Relaxed structures: Cs2Li4AsSb

One point defect at a time was put into Cs2Li4AsSb: Sb vacancy; Cs vacancy (16-fold site); O interstitial. The perfect cell has 32 atoms. Its lattice was held, and the atoms relaxed.

A neutral Sb vacancy in Cs2Li4AsSb (Pmm2), 32-atom cell, spin-polarized, relaxed in r2SCAN (our DFT code):
{"group": "Fmm2", "cell": {"a": 14.622, "b": 18.609, "c": 13.893}, "sites": [["As", "16e", 0.2491, 0.1249, 0.4852], ["Cs", "8b", 0.25, 0.25, 0.2508], ["Cs", "8c", 0, 0.125, 0.8505], ["Cs", "8c", 0, 0.1343, 0.3418], ["Cs", "8d", 0.2357, 0, 0.2557], ["Li", "8d", 0.1582, 0, 0.4942], ["Li", "8d", 0.1645, 0, 0.006], ["Li", "16e", 0.0989, 0.1257, 0.081], ["Li", "16e", 0.1, 0.1223, 0.5819], ["Li", "16e", 0.1628, 0.249, 0.5059], ["Sb", "4a", 0, 0, 0.1074], ["Sb", "8c", 0, 0.2464, 0.6099]]}

A neutral Sb vacancy in Cs2Li4AsSb (Pmm2), 32-atom cell, spin-polarized, relaxed in PBEsol (our DFT code):
{"group": "Fmm2", "cell": {"a": 14.381, "b": 18.467, "c": 13.676}, "sites": [["As", "16e", 0.2491, 0.1246, 0.4807], ["Cs", "8b", 0.25, 0.25, 0.2498], ["Cs", "8c", 0, 0.1256, 0.8526], ["Cs", "8c", 0, 0.1325, 0.3441], ["Cs", "8d", 0.2402, 0, 0.2522], ["Li", "8d", 0.1598, 0, 0.4941], ["Li", "8d", 0.1614, 0, 0.0025], ["Li", "16e", 0.1007, 0.1256, 0.085], ["Li", "16e", 0.1012, 0.123, 0.584], ["Li", "16e", 0.1616, 0.2494, 0.503], ["Sb", "4a", 0, 0, 0.1138], ["Sb", "8c", 0, 0.247, 0.6132]]}

A neutral Sb vacancy in Cs2Li4AsSb (Pmm2), 32-atom cell, spin-polarized, relaxed in SOGGA (VASP):
{"group": "Fmm2", "cell": {"a": 14.383, "b": 18.431, "c": 13.587}, "sites": [["As", "16e", 0.2491, 0.1246, 0.4805], ["Cs", "8b", 0.25, 0.25, 0.2492], ["Cs", "8c", 0, 0.1257, 0.8532], ["Cs", "8c", 0, 0.1331, 0.3446], ["Cs", "8d", 0.2399, 0, 0.2516], ["Li", "8d", 0.1593, 0, 0.4931], ["Li", "8d", 0.1615, 0, 0.0017], ["Li", "16e", 0.1009, 0.1257, 0.0856], ["Li", "16e", 0.1011, 0.1224, 0.5851], ["Li", "16e", 0.1616, 0.2493, 0.5024], ["Sb", "4a", 0, 0, 0.1141], ["Sb", "8c", 0, 0.2469, 0.6132]]}

A neutral Cs vacancy (16-fold site) in Cs2Li4AsSb (Pmm2), 32-atom cell, relaxed in r2SCAN (our DFT code):
{"group": "Fmm2", "cell": {"a": 14.622, "b": 18.609, "c": 13.893}, "sites": [["As", "8b", 0.25, 0.25, 0.357], ["As", "8d", 0.2469, 0, 0.8667], ["Cs", "4a", 0, 0, 0.7224], ["Cs", "8c", 0, 0.241, 0.2218], ["Cs", "16e", 0.2425, 0.1178, 0.127], ["Li", "8d", 0.0941, 0, 0.4452], ["Li", "8d", 0.0966, 0, 0.9614], ["Li", "16e", 0.1012, 0.2493, 0.4571], ["Li", "16e", 0.1609, 0.1238, 0.3808], ["Li", "16e", 0.1616, 0.1248, 0.8767], ["Sb", "8c", 0, 0.1261, 0.4922], ["Sb", "8c", 0, 0.1266, 0.979]]}

A neutral Cs vacancy (16-fold site) in Cs2Li4AsSb (Pmm2), 32-atom cell, relaxed in PBEsol (our DFT code):
{"group": "Fmm2", "cell": {"a": 14.381, "b": 18.467, "c": 13.676}, "sites": [["As", "8b", 0.25, 0.25, 0.3526], ["As", "8d", 0.2466, 0, 0.8629], ["Cs", "4a", 0, 0, 0.7247], ["Cs", "8c", 0, 0.2423, 0.2233], ["Cs", "16e", 0.2438, 0.1182, 0.1257], ["Li", "8d", 0.0949, 0, 0.4474], ["Li", "8d", 0.0974, 0, 0.9644], ["Li", "16e", 0.1024, 0.2492, 0.4591], ["Li", "16e", 0.1596, 0.1236, 0.3774], ["Li", "16e", 0.1606, 0.1249, 0.8753], ["Sb", "8c", 0, 0.1259, 0.496], ["Sb", "8c", 0, 0.127, 0.9837]]}

A neutral Cs vacancy (16-fold site) in Cs2Li4AsSb (Pmm2), 32-atom cell, relaxed in SOGGA (VASP):
{"group": "Fmm2", "cell": {"a": 14.383, "b": 18.431, "c": 13.587}, "sites": [["As", "8b", 0.25, 0.25, 0.3526], ["As", "8d", 0.2466, 0, 0.8628], ["Cs", "4a", 0, 0, 0.7254], ["Cs", "8c", 0, 0.2419, 0.2241], ["Cs", "16e", 0.2441, 0.1184, 0.1249], ["Li", "8d", 0.0948, 0, 0.4475], ["Li", "8d", 0.0976, 0, 0.9653], ["Li", "16e", 0.1026, 0.2493, 0.46], ["Li", "16e", 0.1597, 0.1237, 0.3768], ["Li", "16e", 0.1605, 0.1249, 0.8744], ["Sb", "8c", 0, 0.126, 0.4965], ["Sb", "8c", 0, 0.127, 0.9839]]}

A neutral O interstitial in Cs2Li4AsSb (Pmm2), 32-atom cell, relaxed in r2SCAN (our DFT code):
33
Lattice="0 7.3111 -6.9466 0 -7.3111 -6.9466 -9.3043 0 -6.9466" pbc="T T T"
As -6.955 0.089 -17.607
Li -9.28 -1.076 -17.253
Li -6.977 -2.159 -16.212
Li -6.868 2.156 -16.107
Sb -9.266 -3.656 -15.861
Sb -9.124 3.656 -15.275
Cs -4.507 -0.046 -13.859
Cs -9.294 -7.237 -13.815
Cs -9.294 -0.074 -13.815
Cs -6.991 -3.656 -12.508
Cs -6.937 3.656 -12.4
As -6.955 -0.089 -10.661
As -2.308 0.074 -10.589
Li -0.114 1.728 -10.373
Li -4.615 -6.036 -10.321
Li -4.615 -1.275 -10.321
Li -9.28 1.076 -10.307
Li -4.629 1.274 -10.296
Li -4.629 6.037 -10.296
O -0.899 3.656 -10.155
Li -2.27 2.407 -9.448
Li -2.27 4.904 -9.448
Li -2.265 -5.123 -9.288
Li -2.265 -2.188 -9.288
Li -6.977 2.159 -9.265
Li -6.868 -2.156 -9.16
Sb -4.594 -3.656 -8.842
Sb -4.667 3.656 -8.802
Cs -4.507 0.046 -6.912
Cs -2.394 -3.656 -5.691
Cs -2.438 3.656 -5.47
As -2.308 -0.074 -3.642
Li -0.114 -1.728 -3.426

A neutral O interstitial in Cs2Li4AsSb (Pmm2), 32-atom cell, relaxed in PBEsol (our DFT code):
33
Lattice="0 7.1903 -6.8381 0 -7.1903 -6.8381 -9.2337 0 -6.8381" pbc="T T T"
Cs -9.231 0.076 -20.438
As -6.908 0.089 -17.383
Li -9.213 -1.076 -16.996
Li -6.92 -2.107 -15.933
Li -6.823 2.105 -15.825
Sb -9.193 -3.595 -15.566
Sb -9.057 3.595 -15.002
Cs -4.473 -0.043 -13.655
Cs -9.231 -0.076 -13.6
Cs -6.92 -3.595 -12.305
Cs -6.902 3.595 -12.19
As -6.908 -0.089 -10.545
As -2.295 0.061 -10.474
Li -4.585 -5.917 -10.186
Li -4.585 -1.274 -10.186
Li -9.213 1.076 -10.158
Li -4.596 1.265 -10.168
Li -0.096 1.707 -10.247
Li -4.596 5.925 -10.168
O -0.881 3.595 -10.008
Li -2.241 2.349 -9.275
Li -2.241 4.841 -9.275
Li -2.254 -5.045 -9.114
Li -2.254 -2.145 -9.114
Li -6.92 2.107 -9.095
Li -6.823 -2.105 -8.987
Sb -4.566 -3.595 -8.653
Sb -4.626 3.595 -8.626
Cs -4.473 0.043 -6.817
Cs -2.381 -3.595 -5.582
Cs -2.414 3.595 -5.363
As -2.295 -0.061 -3.636
Li -0.096 -1.707 -3.409

A neutral O interstitial in Cs2Li4AsSb (Pmm2), 32-atom cell, relaxed in SOGGA (VASP):
33
Lattice="0 7.1915 -6.7936 0 -7.1915 -6.7936 -9.2157 0 -6.7936" pbc="T T T"
As -6.896 0.086 -17.271
Li -9.195 -1.085 -16.895
Li -6.904 -2.104 -15.817
Li -6.811 2.1 -15.71
Sb -9.176 -3.596 -15.462
Sb -9.045 3.596 -14.904
Cs -4.459 -0.046 -13.575
Cs -9.215 -7.115 -13.522
Cs -9.215 -0.077 -13.522
Cs -6.919 -3.596 -12.208
Cs -6.89 3.596 -12.105
As -6.896 -0.086 -10.477
As -2.289 0.063 -10.405
Li -0.087 1.696 -10.188
Li -4.577 -5.919 -10.13
Li -4.577 -1.272 -10.13
Li -9.195 1.085 -10.101
Li -4.586 1.268 -10.11
Li -4.586 5.923 -10.11
O -0.868 3.596 -9.956
Li -2.227 2.347 -9.202
Li -2.227 4.844 -9.202
Li -2.252 -5.049 -9.047
Li -2.252 -2.143 -9.047
Li -6.904 2.104 -9.024
Li -6.811 -2.1 -8.916
Sb -4.561 -3.596 -8.602
Sb -4.614 3.596 -8.566
Cs -4.459 0.046 -6.782
Cs -2.394 -3.596 -5.543
Cs -2.418 3.596 -5.323
As -2.289 -0.063 -3.611
Li -0.087 -1.696 -3.394
